Relaxed structures: Nb2MoWO10

In Nb2MoWO10, every O atom was replaced by S or Se. Each began in the structure of Nb2MoWO10, and the atoms and the lattice relaxed within its symmetry.

Nb2MoWO10 (P-4m2), relaxed in r2SCAN (VASP):
{"group": "P-4m2", "cell": {"a": 7.016, "c": 4.007}, "sites": [["Mo", "1a", 0, 0, 0], ["Nb", "2g", 0, 0.5, 0.6915], ["O", "2g", 0, 0.5, 0.2388], ["O", "4j", 0, 0.216, 0.7546], ["O", "4k", 0.2878, 0.5, 0.7493], ["W", "1b", 0.5, 0.5, 0]]}

Nb2MoWS10 (P-4m2), unstable to distortion according to a learned potential, relaxed in PBEsol (VASP):
{"group": "P-4m2", "cell": {"a": 8.368, "c": 4.854}, "sites": [["Mo", "1a", 0, 0, 0], ["Nb", "2g", 0, 0.5, 0.6919], ["S", "2g", 0, 0.5, 0.2291], ["S", "4j", 0, 0.2109, 0.7334], ["S", "4k", 0.2902, 0.5, 0.7314], ["W", "1b", 0.5, 0.5, 0]]}

Nb2MoWSe10 (P-4m2), unstable to distortion according to a learned potential, relaxed in PBEsol (VASP):
{"group": "P-4m2", "cell": {"a": 8.772, "c": 5.076}, "sites": [["Mo", "1a", 0, 0, 0], ["Nb", "2g", 0, 0.5, 0.6874], ["Se", "2g", 0, 0.5, 0.2181], ["Se", "4j", 0, 0.2097, 0.7225], ["Se", "4k", 0.2912, 0.5, 0.7217], ["W", "1b", 0.5, 0.5, 0]]}
